Relaxed structures: Ga3AlN4

One point defect at a time was put into Ga3AlN4: N vacancy (site 4 of 4); Al vacancy; F interstitial. The perfect cell has 32 atoms. Its lattice was held, and the atoms relaxed.

A neutral N vacancy (site 4 of 4) in Ga3AlN4 (P3m1), 32-atom cell, spin-polarized, relaxed in PBE (VASP):
{"group": "P3m1", "cell": {"a": 6.39, "c": 10.388}, "sites": [["Al", "1a", 0, 0, 0.4984], ["Al", "3d", 0.5008, 0.0017, 0.5007], ["Ga", "1a", 0, 0, 0], ["Ga", "1c", "2/3", "1/3", 0.2526], ["Ga", "1c", "2/3", "1/3", 0.7471], ["Ga", "3d", 0.0003, 0.5002, 0.998], ["Ga", "3d", 0.1605, 0.3211, 0.7436], ["Ga", "3d", 0.1669, 0.3337, 0.2525], ["N", "1a", 0, 0, 0.1908], ["N", "1c", "2/3", "1/3", 0.4435], ["N", "1c", "2/3", "1/3", 0.9372], ["N", "3d", 0.0001, 0.5001, 0.1898], ["N", "3d", 0.1661, 0.3321, 0.9361], ["N", "3d", 0.1663, 0.3327, 0.4455], ["N", "3d", 0.5003, 0.0006, 0.6831]]}

A neutral F interstitial in Ga3AlN4 (P3m1), 32-atom cell, relaxed in PBE (VASP):
{"group": "P3m1", "cell": {"a": 6.39, "c": 10.388}, "sites": [["Al", "1a", 0, 0, 0.4928], ["Al", "3d", 0.0089, 0.5045, 0.4988], ["F", "1b", "1/3", "2/3", 0.5601], ["Ga", "1a", 0, 0, 0.9951], ["Ga", "1c", "2/3", "1/3", 0.2559], ["Ga", "1c", "2/3", "1/3", 0.7533], ["Ga", "3d", 0.0004, 0.5002, 0.9995], ["Ga", "3d", 0.1649, 0.3299, 0.2492], ["Ga", "3d", 0.167, 0.334, 0.7451], ["N", "1a", 0, 0, 0.1811], ["N", "1a", 0, 0, 0.6798], ["N", "1c", "2/3", "1/3", 0.4452], ["N", "1c", "2/3", "1/3", 0.9414], ["N", "3d", 0.1592, 0.3185, 0.4337], ["N", "3d", 0.1671, 0.3341, 0.9352], ["N", "3d", 0.5003, 0.0006, 0.1878], ["N", "3d", 0.5061, 0.0123, 0.6882]]}
